Computed properties of PdNi2Cu2In (P3m1)

The starting structure is that of Ni2In (P6_3/mmc), with 1/2 of the In replaced by Pd and 1/2 of the Ni replaced by Cu in one ordered arrangement.

How was it computed?
The geometry is from PBEsol (VASP, 500 eV cutoff) under symmetry constraints. Single-point runs followed with the hybrid HSE06 (VASP). Values from the machine-learned potential SevenNet-l3i5 follow a separate relaxation.

Computing times, on virtual CPUs of a shared Intel Xeon server
Method | k-points | One run
PBEsol (VASP) | 10×10×7 | 2.5 min on 1 CPU
r2SCAN (VASP) | 10×10×7 | 2.6 min on 4 CPUs
r2SCAN-L (VASP) | 10×10×7 | 2.7 min on 2 CPUs
HSE06 (VASP) | 8×8×6 | 21 min on 16 CPUs
RPA@r2SCAN (VASP) | n/a | 1.7 h on 16 CPUs
SevenNet-l3i5 | n/a | 1.3 s on 1 CPU
One run is the wall time to compute the 6-atom cell from scratch, at fixed geometry with those k-points, plus any analysis of its bands, orbitals and charges, which differs between methods. HSE06 (VASP) takes its exact exchange from every second k-point along each axis. The RPA's time for a cell covers about twenty starts of its program, on the primitive cell and several k-meshes, which count as one run.

A machine-learned potential finds that this structure, once disturbed, distorts and gains at least 29 meV per atom. The properties listed below are for a state with no moment on Ni. Optical values are for the mean permittivity over polarisations, from direct transitions, broadened by 0.1 eV or more, and lack excitons, local fields and phonons. They have a k-mesh of their own (16×16×12), which can leave them a few per cent off. Free electrons have Gaussian fillings of 0.2 eV here, and an assumed damping of 0.1 eV. In tests on known metals, the reflectance of orange or red light was typically 5 points off, but up to 30 in coloured ones such as copper and gold. In tests on known crystals, the index and extinction at 193 nm were typically 0.1 off, and at times 0.6. HSE06 tends to make a metal's bands too wide and its moments too large, so a GGA is often nearer to measurement. The density of states is a broadened average over interpolated bands, and can be 20% or more from the value at the Fermi level itself.

Where are the atoms?
The crystal is trigonal (P3m1). Its primitive cell in POSCAR format:
PdNi2Cu2In
1.0
4.1495 0 0
-2.0748 3.5936 0
0 0 5.2093
Ni Cu Pd In
2 2 1 1
Direct
0.3333 0.6667 0.4998
0 0 0.8493
0.3333 0.6667 0.013
0.6667 0.3333 0.1491
0 0 0.3312
0.6667 0.3333 0.6576

What is known of its stability?
At 0 K, SevenNet-l3i5 finds almost no stiffness against one strain. The RPA's numerical error is about 5 meV per atom in a crystal with a clear gap and 15 in one without, or at times three times that, so it doesn't resolve smaller differences. Its formation energies count from magnetic elements whose own energies can be 0.1 to 0.2 eV per atom off. In RPA@r2SCAN (VASP), at the PBEsol geometry and so with some strain energy, this crystal's formation energy from the elements is −0.069 eV/atom.

What does the calculation predict?
Property | Method and value
Formation energy (eV/atom) | PBEsol gives −0.056, SevenNet-l3i5 gives −0.049
Volume per atom (Å³) | PBEsol gives 12.95, SevenNet-l3i5 gives 13.56
Reflectance at 589 nm (%) | PBEsol gives 60.7
Refractive index at 589 nm | PBEsol gives 2.21
Extinction coefficient at 193 nm | PBEsol gives 1.74
Density of states at E_F (states/eV per atom) | PBEsol gives 0.59, HSE06 gives 0.34

It has no band gap in PBEsol. It has none in HSE06 either.